Relaxed structures: ZrNbN2

Biaxial strain was applied to ZrNbN2 in the (001) plane. Positive strain is tensile. The atoms and the rest of the lattice relaxed, so that the only stress is the imposed one.

ZrNbN2 (P4/mmm), +1.2% biaxial strain in the (001) plane, relaxed in PBE:
{"group": "P4/mmm", "cell": {"a": 3.225, "c": 4.481}, "sites": [["N", "1a", 0, 0, 0], ["N", "1d", 0.5, 0.5, 0.5], ["Nb", "1c", 0.5, 0.5, 0], ["Zr", "1b", 0, 0, 0.5]]}

ZrNbN2 (P4/mmm), +2.4% biaxial strain in the (001) plane, relaxed in PBE:
{"group": "P4/mmm", "cell": {"a": 3.264, "c": 4.459}, "sites": [["N", "1a", 0, 0, 0], ["N", "1d", 0.5, 0.5, 0.5], ["Nb", "1c", 0.5, 0.5, 0], ["Zr", "1b", 0, 0, 0.5]]}

ZrNbN2 (P4/mmm), +3.6% biaxial strain in the (001) plane, relaxed in PBE:
{"group": "P4/mmm", "cell": {"a": 3.302, "c": 4.443}, "sites": [["N", "1a", 0, 0, 0], ["N", "1d", 0.5, 0.5, 0.5], ["Nb", "1c", 0.5, 0.5, 0], ["Zr", "1b", 0, 0, 0.5]]}

ZrNbN2 (P4/mmm), +3.6% biaxial strain in the (001) plane, other dimensions held, relaxed in PBE:
{"group": "P4/mmm", "cell": {"a": 3.302, "c": 4.509}, "sites": [["N", "1a", 0, 0, 0], ["N", "1d", 0.5, 0.5, 0.5], ["Nb", "1c", 0.5, 0.5, 0], ["Zr", "1b", 0, 0, 0.5]]}
